Relaxed structures: Ta3Nb4C2N5

The amount of Si in Ta3Nb4C2N5 was varied, by putting it in place of one C atom (site 1 of 2) in cells of 42 and 28 atoms. In each cell the atoms and the lattice relaxed.

Ta3Nb4C2N5 (P3m1), relaxed in PBEsol:
{"group": "P3m1", "cell": {"a": 2.957, "c": 19.985}, "sites": [["C", "1b", "1/3", "2/3", 0.2857], ["C", "1b", "1/3", "2/3", 0.7148], ["N", "1b", "1/3", "2/3", 0.0001], ["N", "1b", "1/3", "2/3", 0.141], ["N", "1b", "1/3", "2/3", 0.43], ["N", "1b", "1/3", "2/3", 0.5695], ["N", "1b", "1/3", "2/3", 0.8586], ["Nb", "1c", "2/3", "1/3", 0.0714], ["Nb", "1c", "2/3", "1/3", 0.2145], ["Nb", "1c", "2/3", "1/3", 0.6437], ["Nb", "1c", "2/3", "1/3", 0.9289], ["Ta", "1c", "2/3", "1/3", 0.3562], ["Ta", "1c", "2/3", "1/3", 0.5002], ["Ta", "1c", "2/3", "1/3", 0.7854]]}

Ta3Nb4C2N5 (P3m1), relaxed in r2SCAN+SOC:
{"group": "P3m1", "cell": {"a": 2.975, "c": 20.087}, "sites": [["C", "1b", "1/3", "2/3", 0.2861], ["C", "1b", "1/3", "2/3", 0.7149], ["N", "1b", "1/3", "2/3", 0], ["N", "1b", "1/3", "2/3", 0.1411], ["N", "1b", "1/3", "2/3", 0.43], ["N", "1b", "1/3", "2/3", 0.5692], ["N", "1b", "1/3", "2/3", 0.8582], ["Nb", "1c", "2/3", "1/3", 0.0715], ["Nb", "1c", "2/3", "1/3", 0.215], ["Nb", "1c", "2/3", "1/3", 0.6438], ["Nb", "1c", "2/3", "1/3", 0.9288], ["Ta", "1c", "2/3", "1/3", 0.3562], ["Ta", "1c", "2/3", "1/3", 0.5002], ["Ta", "1c", "2/3", "1/3", 0.785]]}

Ta3Nb4C2N5 (P3m1), relaxed in HSE06:
{"group": "P3m1", "cell": {"a": 2.962, "c": 19.984}, "sites": [["C", "1b", "1/3", "2/3", 0.2854], ["C", "1b", "1/3", "2/3", 0.7147], ["N", "1b", "1/3", "2/3", 0.0001], ["N", "1b", "1/3", "2/3", 0.1413], ["N", "1b", "1/3", "2/3", 0.4297], ["N", "1b", "1/3", "2/3", 0.5699], ["N", "1b", "1/3", "2/3", 0.8584], ["Nb", "1c", "2/3", "1/3", 0.0715], ["Nb", "1c", "2/3", "1/3", 0.2148], ["Nb", "1c", "2/3", "1/3", 0.6439], ["Nb", "1c", "2/3", "1/3", 0.929], ["Ta", "1c", "2/3", "1/3", 0.3559], ["Ta", "1c", "2/3", "1/3", 0.5003], ["Ta", "1c", "2/3", "1/3", 0.7851]]}

Si substituting for C (site 1 of 2) in Ta3Nb4C2N5 (P3m1), 16.7% Si, relaxed in r2SCAN:
{"group": "P31m", "cell": {"a": 5.189, "c": 20.269}, "sites": [["C", "1a", 0, 0, 0.2842], ["C", "2b", "1/3", "2/3", 0.2843], ["C", "2b", "1/3", "2/3", 0.7138], ["N", "1a", 0, 0, 0.0023], ["N", "1a", 0, 0, 0.1425], ["N", "1a", 0, 0, 0.4283], ["N", "1a", 0, 0, 0.5653], ["N", "1a", 0, 0, 0.8635], ["N", "2b", "1/3", "2/3", 0.0025], ["N", "2b", "1/3", "2/3", 0.1425], ["N", "2b", "1/3", "2/3", 0.4283], ["N", "2b", "1/3", "2/3", 0.5656], ["N", "2b", "1/3", "2/3", 0.8636], ["Nb", "3c", 0, 0.332, 0.9316], ["Nb", "3c", 0, 0.3334, 0.3546], ["Nb", "3c", 0, 0.3335, 0.0727], ["Nb", "3c", 0, 0.3567, 0.7892], ["Si", "1a", 0, 0, 0.7154], ["Ta", "3c", 0, 0.3321, 0.4966], ["Ta", "3c", 0, 0.3333, 0.215], ["Ta", "3c", 0, 0.354, 0.6395]]}

Si substituting for C (site 1 of 2) in Ta3Nb4C2N5 (P3m1), 16.7% Si, relaxed in PBEsol:
{"group": "P31m", "cell": {"a": 5.156, "c": 20.165}, "sites": [["C", "1a", 0, 0, 0.2843], ["C", "2b", "1/3", "2/3", 0.2843], ["C", "2b", "1/3", "2/3", 0.7141], ["N", "1a", 0, 0, 0.0023], ["N", "1a", 0, 0, 0.1422], ["N", "1a", 0, 0, 0.428], ["N", "1a", 0, 0, 0.5658], ["N", "1a", 0, 0, 0.8632], ["N", "2b", "1/3", "2/3", 0.0025], ["N", "2b", "1/3", "2/3", 0.1422], ["N", "2b", "1/3", "2/3", 0.4279], ["N", "2b", "1/3", "2/3", 0.5653], ["N", "2b", "1/3", "2/3", 0.8639], ["Nb", "3c", 0, 0.643, 0.7899], ["Nb", "3c", 0, 0.6666, 0.0727], ["Nb", "3c", 0, 0.6666, 0.3547], ["Nb", "3c", 0, 0.6679, 0.9317], ["Si", "1a", 0, 0, 0.7157], ["Ta", "3c", 0, 0.646, 0.6392], ["Ta", "3c", 0, 0.6667, 0.2146], ["Ta", "3c", 0, 0.6678, 0.4965]]}

Si substituting for C (site 1 of 2) in Ta3Nb4C2N5 (P3m1), 16.7% Si, relaxed in r2SCAN+SOC:
{"group": "P31m", "cell": {"a": 5.188, "c": 20.265}, "sites": [["C", "1a", 0, 0, 0.2842], ["C", "2b", "1/3", "2/3", 0.2842], ["C", "2b", "1/3", "2/3", 0.7137], ["N", "1a", 0, 0, 0.0024], ["N", "1a", 0, 0, 0.1425], ["N", "1a", 0, 0, 0.4283], ["N", "1a", 0, 0, 0.5653], ["N", "1a", 0, 0, 0.8635], ["N", "2b", "1/3", "2/3", 0.0025], ["N", "2b", "1/3", "2/3", 0.1425], ["N", "2b", "1/3", "2/3", 0.4283], ["N", "2b", "1/3", "2/3", 0.5656], ["N", "2b", "1/3", "2/3", 0.8636], ["Nb", "3c", 0, 0.332, 0.9316], ["Nb", "3c", 0, 0.3334, 0.3546], ["Nb", "3c", 0, 0.3335, 0.0728], ["Nb", "3c", 0, 0.3566, 0.7892], ["Si", "1a", 0, 0, 0.7154], ["Ta", "3c", 0, 0.3321, 0.4967], ["Ta", "3c", 0, 0.3333, 0.215], ["Ta", "3c", 0, 0.354, 0.6394]]}

Si substituting for C (site 1 of 2) in Ta3Nb4C2N5 (P3m1), 16.7% Si, relaxed in HSE06:
{"group": "P31m", "cell": {"a": 5.165, "c": 20.164}, "sites": [["C", "1a", 0, 0, 0.7156], ["C", "2b", "1/3", "2/3", 0.2855], ["C", "2b", "1/3", "2/3", 0.7156], ["N", "1a", 0, 0, 0.1366], ["N", "1a", 0, 0, 0.4343], ["N", "1a", 0, 0, 0.5723], ["N", "1a", 0, 0, 0.8577], ["N", "1a", 0, 0, 0.9978], ["N", "2b", "1/3", "2/3", 0.1365], ["N", "2b", "1/3", "2/3", 0.4341], ["N", "2b", "1/3", "2/3", 0.5723], ["N", "2b", "1/3", "2/3", 0.8577], ["N", "2b", "1/3", "2/3", 0.9977], ["Nb", "3c", 0, 0.6423, 0.2107], ["Nb", "3c", 0, 0.6666, 0.9275], ["Nb", "3c", 0, 0.6666, 0.6456], ["Nb", "3c", 0, 0.668, 0.0685], ["Si", "1a", 0, 0, 0.284], ["Ta", "3c", 0, 0.6454, 0.3602], ["Ta", "3c", 0, 0.6667, 0.7851], ["Ta", "3c", 0, 0.668, 0.5034]]}

Si substituting for C (site 1 of 2) in Ta3Nb4C2N5 (P3m1), 25% Si, relaxed in r2SCAN:
28
Lattice="2.9713 0 0 -1.4857 2.5733 0 0 0 41.4641" pbc="T T T"
Nb 1.486 0.858 0.992
N 0 1.716 2.413
Nb 1.486 0.858 3.87
Si 0 1.716 5.917
Ta 1.486 0.858 7.978
N 0 1.716 9.422
Ta 1.486 0.858 10.861
N 0 1.716 12.23
Nb 1.486 0.858 13.755
C 0 1.716 15.178
Ta 1.486 0.858 16.591
N 0 1.716 18.061
Nb 1.486 0.858 19.481
N 0 1.716 20.912
Nb 1.486 0.858 22.349
N 0 1.716 23.749
Nb 1.486 0.858 25.233
C 0 1.716 26.661
Ta 1.486 0.858 28.072
N 0 1.716 29.557
Ta 1.486 0.858 30.968
N 0 1.716 32.357
Nb 1.486 0.858 33.855
C 0 1.716 35.285
Ta 1.486 0.858 36.694
N 0 1.716 38.171
Nb 1.486 0.858 39.585
N 0 1.716 41.034

Si substituting for C (site 1 of 2) in Ta3Nb4C2N5 (P3m1), 25% Si, relaxed in PBEsol:
28
Lattice="2.954 0 0 -1.477 2.5582 0 0 0 41.2421" pbc="T T T"
Nb 1.477 0.853 0.983
N 0 1.705 2.393
Nb 1.477 0.853 3.839
Si 0 1.705 5.879
Ta 1.477 0.853 7.939
N 0 1.705 9.379
Ta 1.477 0.853 10.806
N 0 1.705 12.178
Nb 1.477 0.853 13.68
C 0 1.705 15.097
Ta 1.477 0.853 16.509
N 0 1.705 17.972
Nb 1.477 0.853 19.38
N 0 1.705 20.802
Nb 1.477 0.853 22.229
N 0 1.705 23.62
Nb 1.477 0.853 25.09
C 0 1.705 26.512
Ta 1.477 0.853 27.923
N 0 1.705 29.397
Ta 1.477 0.853 30.802
N 0 1.705 32.188
Nb 1.477 0.853 33.669
C 0 1.705 35.093
Ta 1.477 0.853 36.502
N 0 1.705 37.969
Nb 1.477 0.853 39.373
N 0 1.705 40.809

Si substituting for C (site 1 of 2) in Ta3Nb4C2N5 (P3m1), 25% Si, relaxed in r2SCAN+SOC:
28
Lattice="2.971 0 0 -1.4855 2.573 0 0 0 41.449" pbc="T T T"
Nb 1.486 0.858 0.991
N 0 1.715 2.412
Nb 1.486 0.858 3.869
Si 0 1.715 5.916
Ta 1.486 0.858 7.976
N 0 1.715 9.419
Ta 1.486 0.858 10.857
N 0 1.715 12.226
Nb 1.486 0.858 13.751
C 0 1.715 15.173
Ta 1.486 0.858 16.584
N 0 1.715 18.054
Nb 1.486 0.858 19.473
N 0 1.715 20.904
Nb 1.486 0.858 22.341
N 0 1.715 23.741
Nb 1.486 0.858 25.225
C 0 1.715 26.653
Ta 1.486 0.858 28.062
N 0 1.715 29.546
Ta 1.486 0.858 30.956
N 0 1.715 32.344
Nb 1.486 0.858 33.842
C 0 1.715 35.272
Ta 1.486 0.858 36.679
N 0 1.715 38.155
Nb 1.486 0.858 39.569
N 0 1.715 41.018

Si substituting for C (site 1 of 2) in Ta3Nb4C2N5 (P3m1), 25% Si, relaxed in HSE06:
28
Lattice="2.9576 0 0 -1.4788 2.5614 0 0 0 41.2781" pbc="T T T"
Nb 1.479 0.854 0.973
N 0 1.708 2.389
Nb 1.479 0.854 3.828
Si 0 1.708 5.877
Ta 1.479 0.854 7.953
N 0 1.708 9.385
Ta 1.479 0.854 10.826
N 0 1.708 12.196
Nb 1.479 0.854 13.707
C 0 1.708 15.116
Ta 1.479 0.854 16.529
N 0 1.708 17.993
Nb 1.479 0.854 19.405
N 0 1.708 20.826
Nb 1.479 0.854 22.254
N 0 1.708 23.649
Nb 1.479 0.854 25.119
C 0 1.708 26.531
Ta 1.479 0.854 27.94
N 0 1.708 29.417
Ta 1.479 0.854 30.827
N 0 1.708 32.219
Nb 1.479 0.854 33.699
C 0 1.708 35.116
Ta 1.479 0.854 36.522
N 0 1.708 37.996
Nb 1.479 0.854 39.399
N 0 1.708 40.841
